Relaxed structures: GeSnS2Te2

In GeSnS2Te2, a fraction x of the Ge atoms was replaced by Zr. Every composition used one cell of 12 atoms with 2 of these sites, and the atoms and the lattice relaxed.

GeSnS2Te2 (C2/m), relaxed in rev-vdW-DF2 (VASP):
{"group": "C2/m", "cell": {"a": 6.485, "b": 3.75, "c": 12.629, "beta": 90.36}, "sites": [["Ge", "2c", 0, 0, 0.5], ["S", "4i", 0.168, 0.5, 0.1174], ["Sn", "2a", 0, 0, 0], ["Te", "4i", 0.1662, 0.5, 0.643]]}

ZrSnS2Te2 (C2/m), relaxed in rev-vdW-DF2 (VASP):
{"group": "C2/m", "cell": {"a": 6.571, "b": 3.802, "c": 12.48, "beta": 90.01}, "sites": [["S", "4i", 0.1668, 0.5, 0.1168], ["Sn", "2a", 0, 0, 0], ["Te", "4i", 0.1667, 0.5, 0.6506], ["Zr", "2c", 0, 0, 0.5]]}
